Relaxed structures: CuInSSe

Biaxial strain was applied to CuInSSe in the (001) plane. Positive strain is tensile. Indices refer to the conventional cell of the ordered crystal (I212121). The atoms and the rest of the lattice relaxed, so that the only stress is the imposed one.

CuInSSe (I212121), relaxed in LDA (VASP):
{"group": "I2_12_12_1", "cell": {"a": 5.559, "b": 5.575, "c": 11.231}, "sites": [["Cu", "4c", 0, 0.25, 0.3611], ["In", "4c", 0, 0.25, 0.8723], ["S", "4a", 0.2219, 0, 0.25], ["Se", "4b", 0.25, 0.4586, 0.5]]}

CuInSSe (I212121), -1.5% biaxial strain in the (001) plane, relaxed in LDA (VASP):
{"group": "I2_12_12_1", "cell": {"a": 5.476, "b": 5.491, "c": 11.458}, "sites": [["Cu", "4c", 0, 0.25, 0.3614], ["In", "4c", 0, 0.25, 0.8724], ["S", "4a", 0.2215, 0, 0.25], ["Se", "4b", 0.25, 0.4573, 0.5]]}

CuInSSe (I212121), -3% biaxial strain in the (001) plane, relaxed in LDA (VASP):
{"group": "I2_12_12_1", "cell": {"a": 5.393, "b": 5.407, "c": 11.68}, "sites": [["Cu", "4c", 0, 0.25, 0.3616], ["In", "4c", 0, 0.25, 0.8725], ["S", "4a", 0.2211, 0, 0.25], ["Se", "4b", 0.25, 0.456, 0.5]]}

CuInSSe (I212121), -4.5% biaxial strain in the (001) plane, relaxed in LDA (VASP):
{"group": "I2_12_12_1", "cell": {"a": 5.309, "b": 5.324, "c": 11.901}, "sites": [["Cu", "4c", 0, 0.25, 0.362], ["In", "4c", 0, 0.25, 0.8726], ["S", "4a", 0.2208, 0, 0.25], ["Se", "4b", 0.25, 0.4549, 0.5]]}

CuInSSe (I212121), -4.5% biaxial strain in the (001) plane, other dimensions held, relaxed in LDA (VASP):
{"group": "I2_12_12_1", "cell": {"a": 5.309, "b": 5.324, "c": 11.231}, "sites": [["Cu", "4c", 0, 0.25, 0.3611], ["In", "4c", 0, 0.25, 0.8731], ["S", "4a", 0.2213, 0, 0.25], ["Se", "4b", 0.25, 0.4534, 0.5]]}
